Crystal record: YAu2As2 (P-3m1)

YAu2As2 was modelled from YCu2As2 (P-3m1) by replacing Cu by Au.

The geometry is from r2SCAN (our DFT code, 500 eV cutoff) under symmetry constraints. Values from the hybrid HSE06 (our DFT code) follow a separate relaxation.

Computing times, on virtual CPUs of a shared AMD EPYC server
Method | k-points | One run
r2SCAN (our DFT code) | 10×10×6 | 32 s on 1 CPU
LAK (VASP) | 10×10×6 | not given
OFR2 (VASP) | 10×10×6 | not given
HSE06 (our DFT code) | 8×8×5 | 39 s on 4 CPUs
HISS+SOC (our DFT code) | 8×8×5 | 76 s on 16 CPUs
One run is the wall time to compute the 5-atom cell from scratch, at fixed geometry with those k-points, plus any analysis of its bands, orbitals and charges, which differs between methods.

The plasma energy is the unscreened one, from the bands' slopes on the Fermi surface, which was sampled on a fine grid of its own, and not on the k-mesh. It is not the plasmon's energy, which is shifted by transitions between bands. Among metals that have been measured, Drude fits to optical data mostly come within 10% of such values for simple and noble metals. They are up to about 40% lower for transition metals and their compounds, and lower still for strongly correlated ones. The mean over directions is a root mean square. Spin-orbit coupling can matter with Au: in tests on metals with 5d elements, it lowered the plasma energy by 5% typically and 17% at most. The product ρλ of resistivity and mean free path follows from the Fermi surface alone, which was sampled on a fine grid of its own, and not on the k-mesh. It assumes one mean free path λ for all electrons, and gives neither ρ nor λ by itself. The smaller it is, the less resistivity a thin film's or wire's surfaces add. As a guide to real films it is rough: among metals that have been measured, fits to resistivity against thickness match it for some, and are larger for most, at times tenfold. The mean over directions is a harmonic one, and can be far from the value in any one direction: here the values in the basal plane and along c differ by a factor of up to 1.7. Spin-orbit coupling can matter with Au: in tests on W and Pt, it raised ρλ by 10 to 25%. HSE06 tends to make a metal's bands too wide and its moments too large, so a GGA is often nearer to measurement.

The crystal is trigonal (P-3m1). Its primitive cell in POSCAR format:
YAu2As2
1.0
4.3988 0 0
-2.1994 3.8095 0
0 0 6.4236
Au As Y
2 2 1
Direct
0.3333 0.6667 0.3054
0.6667 0.3333 0.6946
0.3333 0.6667 0.7374
0.6667 0.3333 0.2626
0 0 0

At 0 K, PBEsol in our DFT code finds an imaginary vibration in a supercell of 160 atoms, which may only come from too few k-points.

Formation energy (eV/atom): r2SCAN gives −0.631, HSE06 gives −0.621
Volume per atom (Å³): r2SCAN gives 21.53, HSE06 gives 21.40
Drude plasma energy (mean over directions), in eV: r2SCAN gives 4.28
Resistivity times mean free path, ρλ (mean over directions), in 10⁻¹⁶ Ω m²: r2SCAN gives 20.8

It has no band gap in r2SCAN. It has none in HSE06 or HISS+SOC either.